Relaxed structures: B2NAs

The amount of O in strained B2NAs was varied, by putting it in place of one N atom in cells of 32 and 16 atoms. In each cell the atoms and the lattice normal to the strained plane relaxed.

B2NAs (C2/m), under +3% of biaxial strain in the (010) plane (on the ordered crystal's own axes), relaxed in PBEsol (VASP):
{"group": "C2/m", "cell": {"a": 13.191, "b": 2.586, "c": 5.507, "beta": 105.85}, "sites": [["As", "4i", 0.0994, 0, 0.4419], ["B", "4i", 0.1719, 0, 0.1307], ["B", "4i", 0.1828, 0.5, 0.7538], ["N", "4i", 0.1498, 0.5, 0.9836]]}

O substituting for N in B2NAs (C2/m), under +3% of biaxial strain in the (010) plane (on the ordered crystal's own axes), 12.5% O, relaxed in PBEsol (VASP):
32
Lattice="-6.8219 2.7305 -1.301 -0.8127 5.4476 -5.1973 0.8102 -5.4471 -5.1964" pbc="T T T"
N -1.82 -0.883 -9.1
As -5.261 0.836 -9.093
B -4.637 2.938 -9.097
B -4.031 -0.394 -7.799
B -2.191 -0.212 -7.794
As -1.582 1.881 -7.794
N -5.034 3.614 -7.785
B -4.845 5.056 -7.806
B -3.823 -2.507 -6.494
B -1.994 -2.326 -6.48
N -1.804 -0.887 -6.496
As -5.268 0.837 -6.486
B -4.581 2.922 -6.53
B -2.807 3.116 -6.48
N -2.635 4.565 -6.494
As -6.054 6.285 -6.499
As -0.732 -3.546 -5.196
N -4.226 -1.83 -5.197
B -4.03 -0.391 -5.19
B -2.185 -0.207 -5.197
As -1.533 1.88 -5.199
O -5.056 3.642 -5.197
B -4.797 5.104 -5.192
B -3.002 5.262 -5.197
B -1.996 -2.327 -3.913
N -1.802 -0.888 -3.898
As -5.283 0.841 -3.91
B -4.577 2.913 -3.865
B -2.802 3.115 -3.92
B -2.191 -0.211 -2.602
As -1.579 1.884 -2.602
N -5.03 3.612 -2.612

O substituting for N in B2NAs (C2/m), under +3% of biaxial strain in the (010) plane (on the ordered crystal's own axes), 25% O, relaxed in PBEsol (VASP):
16
Lattice="-0.0016 -0.0005 5.2212 -0.8114 5.4474 -0.0003 -6.0097 -2.7168 -1.3032" pbc="T T T"
O -4.245 -1.814 0.001
B -3.99 -0.346 0.008
B -2.196 -0.18 0.002
As -1.556 1.907 0
As -5.263 0.824 1.301
B -4.568 2.905 1.339
B -2.797 3.112 1.284
N -2.64 4.57 1.303
N -4.217 -1.847 2.61
B -4.037 -0.394 2.603
B -2.199 -0.206 2.612
As -1.61 1.894 2.612
As -5.248 0.819 3.923
B -4.57 2.912 3.882
B -2.8 3.113 3.94
N -2.644 4.57 3.921
